Hexagonal SbTaAs2I2 from first principles

This crystal was built from SbVAs2Br2 (P-6m2; itself made from WSe2 by substitution) by replacing Br by I, then replacing V by Ta.

Structure relaxed by PBE+D3(BJ) in the program GPAW.

Computing times, on virtual CPUs of a shared server
Method | k-points | One run
PBE+D3(BJ) (GPAW) | 11×11×3 | 2 min on 2 CPUs
One run is the wall time to compute the 6-atom cell from scratch, at fixed geometry with those k-points, plus any analysis of its bands, orbitals and charges, which differs between methods.

A machine-learned potential finds that this structure, once disturbed, distorts and gains at least 79 meV per atom. The density of states is a broadened average over interpolated bands, and can be 20% or more from the value at the Fermi level itself. The formation energy's elemental references include the I2 molecule.

The crystal is hexagonal (P-6m2). Its primitive cell in fractional coordinates:
a, b, c = 3.879, 3.879, 12.924 Å; α, β, γ = 90°, 90°, 120°
Ta 0.6667 0.3333 0.5
As 0.3333 0.6667 0.6007
As 0.3333 0.6667 0.3993
I 0.6667 0.3333 0.1758
I 0.6667 0.3333 0.8242
Sb 0.3333 0.6667 0

Method | Formation energy (eV/atom) | Volume per atom (Å³) | Density of states at E_F (states/eV per atom)
PBE+D3(BJ) | −0.088 | 28.06 | 0.75

It has no band gap in PBE+D3(BJ).